La5Ni6Cd11 (Cmmm)

The starting structure is that of La5Ni6In11 (Cmmm), with In replaced by Cd.

Method
VASP relaxed the atoms and the lattice in PBE, with PBE PAW potentials (Ni_pv, Cd, La), a 520 eV cutoff, Gaussian smearing of 0.1 eV and 3×3×6 k-points along the computed cell's own vectors. The spins are collinear and spin–orbit coupling is left out, so no moment has an orbital part. An atom's moment is the part within a sphere round it, so the atoms' moments needn't add up to the cell's.

Computing times, on virtual CPUs of a shared server
Method | k-points | Work | Runs | Total CPU time
PBE (VASP) | 3×3×6 | 1 cell of 22 atoms, relaxed | 5 | 16 h
A total includes any relaxation, mostly from another method's geometry, and further runs for band edges, spin states, other properties or references, whose cells and meshes can differ.

The PBE formation energy is against the pure elements, each relaxed by the same method, and has no fitted corrections. In a test on known compounds, such values lay typically 0.05 eV per atom from measured enthalpies, and over 0.18 in one case of ten. It doesn't show whether the crystal is stable against other compounds.

Results
Property | Method and value
Net spin moment of the 22-atom cell | PBE gives 0.00 μB
Formation energy | PBE gives −0.307 eV/atom
Volume | PBE gives 21.95 Å³ per atom

In PBE the state given has no atom with a moment of 0.1 μB or more, and no gap or one of under 0.1 eV. Its spins started with sizes of 1.5 μB on Ni. The crystal was first relaxed from a start with parallel spins, and two other patterns of signs were then tried at that geometry. Both ended with much the same moments as the first. An order that wasn't tried may lie lower. The relaxation kept the symmetry of the atoms and their starting spins. Any distortions of under 0.02 Å were then averaged out.

Structure
The crystal is orthorhombic, Cmmm (No. 65), with a = 14.802 Å, b = 14.941 Å, c = 4.368 Å. These and the sites are of the conventional cell, and the computed one has 22 atoms.

Element | Site | Position | Spin moment in PBE (μB)
Ni | 8p | 0.3650, 0.0805, 0 | 0.00
Ni | 4h | 0.1018, 0, 1/2 | 0.00
Cd | 8q | 0.1454, 0.3070, 1/2 | 0.00
Cd | 4i | 0, 0.2987, 0 | 0.00
Cd | 4j | 0, 0.1540, 1/2 | 0.00
Cd | 4h | 0.2827, 0, 1/2 | 0.00
Cd | 2a | 0, 0, 0 | 0.00
La | 8p | 0.1821, 0.1313, 0 | 0.00
La | 2c | 0, 1/2, 1/2 | 0.00